Relaxed structures: Al2CS

In Al2CS, every S atom was replaced by O or Te. Each began in the structure of Al2CS, and the atoms and the lattice relaxed within its symmetry.

Al2CS (P-4m2), relaxed in LDA (ABINIT):
{"group": "P-4m2", "cell": {"a": 3.411, "c": 5.083}, "sites": [["Al", "2g", 0, 0.5, 0.1884], ["C", "1a", 0, 0, 0], ["S", "1c", 0.5, 0.5, 0.5]]}

Al2CO (P-4m2), relaxed in LDA (ABINIT):
{"group": "P-4m2", "cell": {"a": 3.26, "c": 4.056}, "sites": [["Al", "2g", 0, 0.5, 0.2414], ["C", "1a", 0, 0, 0], ["O", "1c", 0.5, 0.5, 0.5]]}

Al2CTe (P-4m2), relaxed in PBEsol (VASP):
{"group": "P-4m2", "cell": {"a": 3.616, "c": 5.701}, "sites": [["Al", "2g", 0, 0.5, 0.1562], ["C", "1a", 0, 0, 0], ["Te", "1c", 0.5, 0.5, 0.5]]}

Al2CTe (P-4m2), relaxed in LDA (ABINIT):
{"group": "P-4m2", "cell": {"a": 3.587, "c": 5.642}, "sites": [["Al", "2g", 0, 0.5, 0.1565], ["C", "1a", 0, 0, 0], ["Te", "1c", 0.5, 0.5, 0.5]]}
